Relaxed structures: CdMgSSe

In CdMgSSe, every Cd atom was replaced by Hg or Pb. Each began in the structure of CdMgSSe, and the atoms and the lattice relaxed within its symmetry.

CdMgSSe (Cm), relaxed in HSE06:
{"group": "Cm", "cell": {"a": 15.391, "b": 4.186, "c": 7.251, "beta": 118.0}, "sites": [["Cd", "2a", 0.0073, 0.5, 0.8501], ["Cd", "2a", 0.248, 0.5, 0.4118], ["Mg", "2a", 0.2517, 0, 0.9252], ["Mg", "2a", 0.4915, 0.5, 0.3115], ["S", "2a", 0.196, 0.5, 0.0215], ["S", "2a", 0.4349, 0, 0.1054], ["Se", "2a", 0.1805, 0, 0.523], ["Se", "2a", 0.4417, 0.5, 0.6032]]}

PbMgSSe (C2/m), unstable to distortion according to a learned potential, relaxed in HSE06:
{"group": "C2/m", "cell": {"a": 14.927, "b": 4.237, "c": 9.025, "beta": 125.71}, "sites": [["Mg", "4i", 0.1633, 0, 0.5004], ["Pb", "4i", 0.1137, 0.5, 0.9436], ["S", "4i", 0.1303, 0.5, 0.3391], ["Se", "4i", 0.1337, 0, 0.7585]]}

PbMgSSe (C2/m), unstable to distortion according to a learned potential, relaxed in PBEsol:
{"group": "C2/m", "cell": {"a": 14.352, "b": 4.283, "c": 8.923, "beta": 127.09}, "sites": [["Mg", "4i", 0.1408, 0, 0.4713], ["Pb", "4i", 0.1182, 0.5, 0.9584], ["S", "4i", 0.1346, 0.5, 0.3244], ["Se", "4i", 0.115, 0, 0.7439]]}

PbMgSSe (C2/m), unstable to distortion according to a learned potential, relaxed in r2SCAN:
{"group": "C2/m", "cell": {"a": 14.867, "b": 4.223, "c": 9.031, "beta": 125.61}, "sites": [["Mg", "4i", 0.1619, 0, 0.4995], ["Pb", "4i", 0.1131, 0.5, 0.945], ["S", "4i", 0.1305, 0.5, 0.3383], ["Se", "4i", 0.1325, 0, 0.7574]]}
